Relaxed structures: CeB6

A uniaxial stress strained CeB6 along [111]. Positive strain is tensile. The atoms and the rest of the lattice relaxed, so that the only stress is the imposed one.

CeB6 (Pm-3m), spin-polarized, relaxed in PBEsol+D3(BJ) (GPAW):
{"group": "Pm-3m", "cell": {"a": 4.063}, "sites": [["B", "6f", 0.1982, 0.5, 0.5], ["Ce", "1a", 0, 0, 0]]}

CeB6 (Pm-3m), -0.5% uniaxial strain along [111], spin-polarized, relaxed in PBE (VASP):
{"group": "R-3m", "cell": {"a": 5.832, "c": 7.096}, "sites": [["B", "18h", 0.1003, 0.2005, 0.3991], ["Ce", "3a", 0, 0, 0]]}

CeB6 (Pm-3m), -0.5% uniaxial strain along [111], spin-polarized, relaxed in PBEsol+D3(BJ) (GPAW):
{"group": "R-3m", "cell": {"a": 5.755, "c": 7.002}, "sites": [["B", "18h", 0.1004, 0.2008, 0.399], ["Ce", "3a", 0, 0, 0]]}

CeB6 (Pm-3m), +0.5% uniaxial strain along [111], spin-polarized, relaxed in PBE (VASP):
{"group": "R-3m", "cell": {"a": 5.813, "c": 7.167}, "sites": [["B", "18h", 0.1006, 0.2013, 0.3999], ["Ce", "3a", 0, 0, 0]]}

CeB6 (Pm-3m), +0.5% uniaxial strain along [111], spin-polarized, relaxed in PBEsol+D3(BJ) (GPAW):
{"group": "R-3m", "cell": {"a": 5.737, "c": 7.073}, "sites": [["B", "18h", 0.1008, 0.2016, 0.3998], ["Ce", "3a", 0, 0, 0]]}

CeB6 (Pm-3m), +1% uniaxial strain along [111], spin-polarized, relaxed in PBE (VASP):
{"group": "R-3m", "cell": {"a": 5.804, "c": 7.203}, "sites": [["B", "18h", 0.1008, 0.2017, 0.4003], ["Ce", "3a", 0, 0, 0]]}

CeB6 (Pm-3m), +1% uniaxial strain along [111], spin-polarized, relaxed in PBEsol+D3(BJ) (GPAW):
{"group": "R-3m", "cell": {"a": 5.728, "c": 7.108}, "sites": [["B", "18h", 0.101, 0.2021, 0.4002], ["Ce", "3a", 0, 0, 0]]}

CeB6 (Pm-3m), +1% uniaxial strain along [111], spin-polarized, relaxed in r2SCAN (GPAW):
{"group": "R-3m", "cell": {"a": 5.801, "c": 7.197}, "sites": [["B", "18h", 0.1007, 0.2014, 0.4004], ["Ce", "3a", 0, 0, 0]]}

CeB6 (Pm-3m), +1% uniaxial strain along [111], other dimensions held, spin-polarized, relaxed in PBE (VASP):
{"group": "R-3m", "cell": {"a": 5.823, "c": 7.203}, "sites": [["B", "18h", 0.1007, 0.2014, 0.4002], ["Ce", "3a", 0, 0, 0]]}

CeB6 (Pm-3m), +1% uniaxial strain along [111], other dimensions held, spin-polarized, relaxed in PBEsol+D3(BJ) (GPAW):
{"group": "R-3m", "cell": {"a": 5.746, "c": 7.108}, "sites": [["B", "18h", 0.1009, 0.2018, 0.4001], ["Ce", "3a", 0, 0, 0]]}
